Relaxed structures: YSc2In2N5

The amount of Zr in YSc2In2N5 was varied, by putting it in place of one Sc atom (site 1 of 2) in cells of 30 and 20 atoms. In each cell the atoms and the lattice relaxed.

YSc2In2N5 (R3m), relaxed in optB88-vdW (CP2K):
{"group": "R3m", "cell": {"a": 3.322, "c": 40.222}, "sites": [["In", "3a", 0, 0, 0.2004], ["In", "3a", 0, 0, 0.6022], ["N", "3a", 0, 0, 0.0962], ["N", "3a", 0, 0, 0.3038], ["N", "3a", 0, 0, 0.4999], ["N", "3a", 0, 0, 0.6994], ["N", "3a", 0, 0, 0.9017], ["Sc", "3a", 0, 0, 0.0004], ["Sc", "3a", 0, 0, 0.3973], ["Y", "3a", 0, 0, 0.7985]]}

Zr substituting for Sc (site 1 of 2) in YSc2In2N5 (R3m), 16.7% Zr, relaxed in r2SCAN (VASP):
30
Lattice="-4.9487 2.857 -0.0001 0 5.714 -0.0002 0 1.9052 -13.3785" pbc="T T T"
N -1.65 2.871 -12.145
N -3.288 5.709 -12.143
N -0.012 5.709 -12.143
In -3.305 3.807 -10.747
In -4.943 6.664 -10.747
In -1.65 6.673 -10.747
N -0.001 1.906 -9.439
N -1.65 4.761 -9.435
N -3.298 7.62 -9.439
In -1.65 2.859 -8.049
In -3.297 5.713 -8.047
In -0.002 5.713 -8.047
N -3.299 3.809 -6.739
N 0 3.809 -6.739
N -1.65 6.667 -6.738
Y 0 1.905 -5.31
Y -1.65 4.761 -5.31
Y -3.299 7.619 -5.31
N -1.65 2.857 -3.88
N -3.298 5.714 -3.873
N -0.001 5.714 -3.873
Sc -3.309 3.815 -2.61
Sc -4.939 6.672 -2.61
Sc -1.65 6.656 -2.61
N -0.029 1.921 -1.271
N -1.65 4.729 -1.272
N -3.27 7.635 -1.272
Zr -1.65 2.857 -0.043
Sc -3.299 5.714 -0.014
Sc 0 5.714 -0.014

Zr substituting for Sc (site 1 of 2) in YSc2In2N5 (R3m), 16.7% Zr, relaxed in PBEsol (VASP):
30
Lattice="-4.9207 2.8409 -0.0003 0 5.6817 -0.0006 0 1.8953 -13.2914" pbc="T T T"
N -1.64 2.853 -12.083
N -3.272 5.679 -12.08
N -0.009 5.679 -12.08
In -3.287 3.786 -10.685
In -4.915 6.627 -10.685
In -1.64 6.637 -10.685
N -0.001 1.896 -9.376
N -1.64 4.735 -9.376
N -3.28 7.577 -9.377
In -1.64 2.843 -7.987
In -3.279 5.681 -7.986
In -0.002 5.681 -7.986
N -3.281 3.788 -6.681
N 0 3.788 -6.681
N -1.64 6.629 -6.679
Y -0.001 1.895 -5.269
Y -1.64 4.734 -5.269
Y -3.28 7.577 -5.269
N -1.64 2.841 -3.849
N -3.279 5.682 -3.842
N -0.001 5.682 -3.842
Sc -3.29 3.793 -2.593
Sc -4.911 6.634 -2.593
Sc -1.64 6.619 -2.592
N -0.026 1.908 -1.269
N -1.64 4.706 -1.27
N -3.254 7.59 -1.27
Zr -1.64 2.841 -0.048
Sc -3.281 5.682 -0.022
Sc -4.92 8.523 -0.023

Zr substituting for Sc (site 1 of 2) in YSc2In2N5 (R3m), 16.7% Zr, relaxed in optB88-vdW (CP2K):
30
Lattice="-4.9831 2.877 0 0 5.754 0 0 1.9181 -13.4669" pbc="T T T"
N -1.661 2.881 -12.271
N -3.316 5.749 -12.269
N -0.006 5.749 -12.269
In -3.329 3.833 -10.837
In -4.976 6.71 -10.837
In -1.661 6.721 -10.836
N -0.001 1.919 -9.5
N -1.661 4.795 -9.501
N -3.321 7.673 -9.5
In -1.661 2.879 -8.082
In -3.32 5.753 -8.081
In -0.002 5.753 -8.081
N -3.323 3.836 -6.743
N -4.982 6.713 -6.743
N -1.661 6.713 -6.743
Y -0.001 1.92 -5.322
Y -1.661 4.794 -5.321
Y -3.321 7.674 -5.322
N -1.661 2.877 -3.89
N -3.321 5.755 -3.88
N -0.001 5.755 -3.88
Sc -3.333 3.842 -2.625
Sc -4.973 6.719 -2.625
Sc -1.661 6.702 -2.625
N -0.023 1.93 -1.295
N -1.661 4.769 -1.295
N -3.3 7.684 -1.295
Zr -1.661 2.876 -0.064
Sc -3.322 5.753 -0.036
Sc 0 5.753 -0.036
